Crystal record: AlGaBi2 (P4/mmm)

This crystal was modelled from TlInBi2 (P-4m2; itself made from InBi by substitution) by replacing In by Ga, then replacing Tl by Al.

The geometry is from PBE (GPAW, 550 eV cutoff) under symmetry constraints. Values from the machine-learned potential PET-OMAD-S and PBEsol (VASP) follow a separate relaxation.

Computing times, on virtual CPUs of a shared server
Method | k-points | One run
PBE (GPAW) | 8×8×8 | 94 s on 2 CPUs
PBEsol (VASP) | 8×8×8 | not given
r2SCAN+SOC (VASP) | 8×8×8 | not given
PET-OMAD-S | n/a | under 1 s on 1 CPU
One run is the wall time to compute the 4-atom cell from scratch, at fixed geometry with those k-points, plus any analysis of its bands, orbitals and charges, which differs between methods.

The cell's proportions changed by 26% as it relaxed. A machine-learned potential finds that this structure, once disturbed, distorts and gains at least 104 meV per atom. The density of states is a broadened average over interpolated bands, and can be 20% or more from the value at the Fermi level itself. PBE: This metal's shear constants change too much with the k-mesh or smearing to give. The Fermi velocity is from interpolated bands, which at times puts it 10 to 20% too low.

The crystal is tetragonal, P4/mmm (No. 123), with a = 4.990 Å, c = 4.154 Å. Its sites are Ga 1a (0, 0, 0); Al 1c (1/2, 1/2, 0); Bi 2e (0, 1/2, 1/2).

Property | Method and value
Formation energy (eV/atom) | PBE gives 0.182, PET-OMAD-S gives 0.155, PBEsol gives 0.168
Volume per atom (Å³) | PBE gives 25.85, PET-OMAD-S gives 24.82, PBEsol gives 24.54
Bulk modulus (GPa) | PBE gives 43, PET-OMAD-S gives 49
Density of states at E_F (states/eV per atom) | PBE gives 0.56, PBEsol gives 0.55
Highest phonon at Γ (cm⁻¹) | PBE gives 131, PET-OMAD-S gives 144, PBEsol gives 145
Mean Fermi velocity (10⁵ m/s) | PBE gives 8.2, PBEsol gives 8.8

It has no band gap in PBE. With 11×11×10 k-points in place of 8×8×8, PBE gives a mean Fermi velocity of 9.0 × 10⁵ m/s.

At 0 K, PBE finds it unstable, with imaginary vibration at the zone centre (down to 50i cm⁻¹). In PBE it is unstable against its elements.